Relaxed structures: TiNb2B2

Films of TiNb2B2 were cut with (100) or (101) faces. Each has the bulk's composition, and bare surfaces. Indices refer to the conventional cell of the ordered crystal (P4/mbm). The in-plane lattice was held at the bulk's, and all atoms relaxed.

TiNb2B2 (P4/mbm), relaxed in PBEsol (VASP):
{"group": "P4/mbm", "cell": {"a": 6.081, "c": 3.247}, "sites": [["B", "4g", 0.1059, 0.3941, 0], ["Nb", "4h", 0.1792, 0.6792, 0.5], ["Ti", "2a", 0, 0, 0]]}

The (100) surface of TiNb2B2 (P4/mbm), 12.2 Å film, relaxed in r2SCAN (VASP):
20
Lattice="6.1239 0 0 0 3.2754 0 0 0 24.3005" pbc="T T F"
Nb 3.933 1.638 6.573
B 2.51 0 7.103
Ti 0.03 0 7.423
B 3.803 0 8.287
Nb 1.955 1.638 8.673
Nb 5.064 1.638 9.502
B 0.645 0 9.971
Ti 3.058 0 10.635
B 5.468 0 11.26
Nb 1.092 1.638 11.716
Nb 4.154 1.638 12.585
B 2.406 0 13.041
Ti 6.12 0 13.666
B 3.707 0 14.329
Nb 2.002 1.638 14.798
Nb 5.017 1.638 15.627
B 0.741 0 16.014
Ti 3.092 0 16.878
B 5.572 0 17.198
Nb 0.871 1.638 17.727

The (100) surface of TiNb2B2 (P4/mbm), 12.2 Å film, relaxed in PBEsol (VASP):
20
Lattice="6.0812 0 0 0 3.2468 0 0 0 24.3005" pbc="T T F"
Nb 3.928 1.623 6.613
B 2.492 0 7.128
Ti 0.026 0 7.468
B 3.775 0 8.314
Nb 1.939 1.623 8.697
Nb 5.023 1.623 9.522
B 0.639 0 9.982
Ti 3.034 0 10.642
B 5.426 0 11.27
Nb 1.085 1.623 11.719
Nb 4.125 1.623 12.582
B 2.385 0 13.031
Ti 6.074 0 13.659
B 3.68 0 14.319
Nb 1.982 1.623 14.778
Nb 4.979 1.623 15.604
B 0.735 0 15.987
Ti 3.067 0 16.832
B 5.533 0 17.172
Nb 0.887 1.623 17.688

The (101) surface of TiNb2B2 (P4/mbm), 11.5 Å film, relaxed in r2SCAN (VASP):
40
Lattice="6.1239 0 0 0 6.9448 0 0 0 24.0537" pbc="T T F"
Nb 4.189 5.242 6.635
B 0.613 2.165 6.911
Ti 2.965 2.793 6.946
B 5.376 3.226 7.302
Nb 1.919 0.25 7.52
Nb 5.056 0.942 7.902
B 2.496 4.868 8.118
Ti 0.036 5.354 8.326
B 3.751 5.995 8.748
Nb 1.098 2.926 9.004
Nb 4.166 3.672 9.357
B 0.664 0.59 9.546
Ti 3.054 1.171 9.841
B 5.464 1.719 10.156
Nb 1.966 5.613 10.347
Nb 5.05 6.36 10.798
B 2.424 3.287 11.01
Ti 0.007 3.851 11.327
B 3.719 4.443 11.62
Nb 1.1 1.356 11.833
Nb 4.162 2.124 12.221
B 0.657 5.982 12.433
Ti 3.069 6.574 12.727
B 5.486 0.193 13.044
Nb 1.988 4.065 13.256
Nb 5.028 4.812 13.706
B 2.402 1.761 13.898
Ti 6.116 2.309 14.213
B 3.726 2.891 14.508
Nb 1.104 6.753 14.697
Nb 4.16 0.554 15.05
B 0.689 4.43 15.306
Ti 3.098 5.071 15.727
B 5.558 5.557 15.936
Nb 1.994 2.538 16.151
Nb 4.981 3.23 16.533
B 2.314 0.254 16.752
Ti 6.027 0.687 17.108
B 3.675 1.315 17.142
Nb 1.127 5.183 17.419

The (101) surface of TiNb2B2 (P4/mbm), 11.5 Å film, relaxed in PBEsol (VASP):
40
Lattice="6.0812 0 0 0 6.8937 0 0 0 24.0537" pbc="T T F"
Nb 4.158 5.188 6.683
B 0.608 2.137 6.949
Ti 2.943 2.774 6.981
B 5.339 3.202 7.349
Nb 1.911 0.24 7.56
Nb 5.016 0.931 7.942
B 2.469 4.819 8.157
Ti 0.04 5.315 8.353
B 3.725 5.947 8.777
Nb 1.094 2.903 9.029
Nb 4.138 3.638 9.38
B 0.662 0.58 9.565
Ti 3.034 1.159 9.856
B 5.425 1.706 10.173
Nb 1.951 5.572 10.37
Nb 5.015 6.311 10.807
B 2.405 3.26 11.019
Ti 0.006 3.823 11.33
B 3.696 4.412 11.625
Nb 1.096 1.348 11.836
Nb 4.137 2.106 12.218
B 0.656 5.936 12.429
Ti 3.047 6.526 12.724
B 5.446 0.195 13.035
Nb 1.974 4.037 13.247
Nb 4.992 4.777 13.683
B 2.384 1.748 13.881
Ti 6.075 2.296 14.197
B 3.703 2.875 14.488
Nb 1.098 6.71 14.674
Nb 4.134 0.552 15.024
B 0.684 4.401 15.276
Ti 3.081 5.033 15.701
B 5.51 5.53 15.896
Nb 1.975 2.523 16.112
Nb 4.952 3.215 16.493
B 2.298 0.253 16.705
Ti 5.983 0.68 17.072
B 3.649 1.317 17.104
Nb 1.118 5.16 17.371
